Relaxed structures: Y3ScC2Se2

In Y3ScC2Se2, every Se atom was replaced by S or Te. Each began in the structure of Y3ScC2Se2, and the atoms and the lattice relaxed within its symmetry.

Y3ScC2Se2 (P3m1), relaxed in optB88-vdW (VASP):
{"group": "P3m1", "cell": {"a": 3.699, "c": 13.016}, "sites": [["C", "1c", "2/3", "1/3", 0.4106], ["C", "1c", "2/3", "1/3", 0.8985], ["Sc", "1b", "1/3", "2/3", 0.8066], ["Se", "1a", 0, 0, 0.668], ["Se", "1b", "1/3", "2/3", 0.154], ["Y", "1a", 0, 0, 0.3075], ["Y", "1a", 0, 0, 0], ["Y", "1b", "1/3", "2/3", 0.5132]]}

Y3ScC2S2 (P3m1), relaxed in PBEsol (our DFT code):
{"group": "P3m1", "cell": {"a": 3.607, "c": 12.529}, "sites": [["C", "1c", "2/3", "1/3", 0.4106], ["C", "1c", "2/3", "1/3", 0.8979], ["S", "1a", 0, 0, 0.6682], ["S", "1b", "1/3", "2/3", 0.1539], ["Sc", "1b", "1/3", "2/3", 0.8024], ["Y", "1a", 0, 0, 0.0043], ["Y", "1a", 0, 0, 0.303], ["Y", "1b", "1/3", "2/3", 0.5179]]}

Y3ScC2S2 (P3m1), relaxed in optB88-vdW (VASP):
{"group": "P3m1", "cell": {"a": 3.642, "c": 12.642}, "sites": [["C", "1c", "2/3", "1/3", 0.4106], ["C", "1c", "2/3", "1/3", 0.8982], ["S", "1a", 0, 0, 0.668], ["S", "1b", "1/3", "2/3", 0.1539], ["Sc", "1b", "1/3", "2/3", 0.8028], ["Y", "1a", 0, 0, 0.0039], ["Y", "1a", 0, 0, 0.3035], ["Y", "1b", "1/3", "2/3", 0.5174]]}

Y3ScC2Te2 (P3m1), relaxed in PBEsol (our DFT code):
{"group": "P3m1", "cell": {"a": 3.73, "c": 13.67}, "sites": [["C", "1c", "2/3", "1/3", 0.4106], ["C", "1c", "2/3", "1/3", 0.8985], ["Sc", "1b", "1/3", "2/3", 0.8133], ["Te", "1a", 0, 0, 0.668], ["Te", "1b", "1/3", "2/3", 0.1539], ["Y", "1a", 0, 0, 0.3147], ["Y", "1a", 0, 0, 0.993], ["Y", "1b", "1/3", "2/3", 0.5064]]}

Y3ScC2Te2 (P3m1), relaxed in optB88-vdW (VASP):
{"group": "P3m1", "cell": {"a": 3.779, "c": 13.764}, "sites": [["C", "1c", "2/3", "1/3", 0.4106], ["C", "1c", "2/3", "1/3", 0.8989], ["Sc", "1b", "1/3", "2/3", 0.8133], ["Te", "1a", 0, 0, 0.668], ["Te", "1b", "1/3", "2/3", 0.1539], ["Y", "1a", 0, 0, 0.3148], ["Y", "1a", 0, 0, 0.9928], ["Y", "1b", "1/3", "2/3", 0.506]]}

Y3ScC2Te2 (P3m1), held on the lattice of Y3ScC2Se2, relaxed in r2SCAN (our DFT code):
{"group": "P3m1", "cell": {"a": 3.705, "c": 13.012}, "sites": [["C", "1c", "2/3", "1/3", 0.4108], ["C", "1c", "2/3", "1/3", 0.898], ["Sc", "1b", "1/3", "2/3", 0.8121], ["Te", "1a", 0, 0, 0.6685], ["Te", "1b", "1/3", "2/3", 0.1536], ["Y", "1a", 0, 0, 0.3134], ["Y", "1a", 0, 0, 0.9937], ["Y", "1b", "1/3", "2/3", 0.5081]]}

Y3ScC2Te2 (P3m1), held on the lattice of Y3ScC2Se2, relaxed in PBEsol (our DFT code):
{"group": "P3m1", "cell": {"a": 3.66, "c": 12.896}, "sites": [["C", "1c", "2/3", "1/3", 0.4108], ["C", "1c", "2/3", "1/3", 0.8974], ["Sc", "1b", "1/3", "2/3", 0.8122], ["Te", "1a", 0, 0, 0.6686], ["Te", "1b", "1/3", "2/3", 0.1536], ["Y", "1a", 0, 0, 0.3134], ["Y", "1a", 0, 0, 0.9938], ["Y", "1b", "1/3", "2/3", 0.5085]]}

Y3ScC2Te2 (P3m1), held on the lattice of Y3ScC2Se2, relaxed in optB88-vdW (VASP):
{"group": "P3m1", "cell": {"a": 3.699, "c": 13.015}, "sites": [["C", "1c", "2/3", "1/3", 0.4108], ["C", "1c", "2/3", "1/3", 0.8978], ["Sc", "1b", "1/3", "2/3", 0.8124], ["Te", "1a", 0, 0, 0.6685], ["Te", "1b", "1/3", "2/3", 0.1536], ["Y", "1a", 0, 0, 0.3137], ["Y", "1a", 0, 0, 0.9935], ["Y", "1b", "1/3", "2/3", 0.508]]}
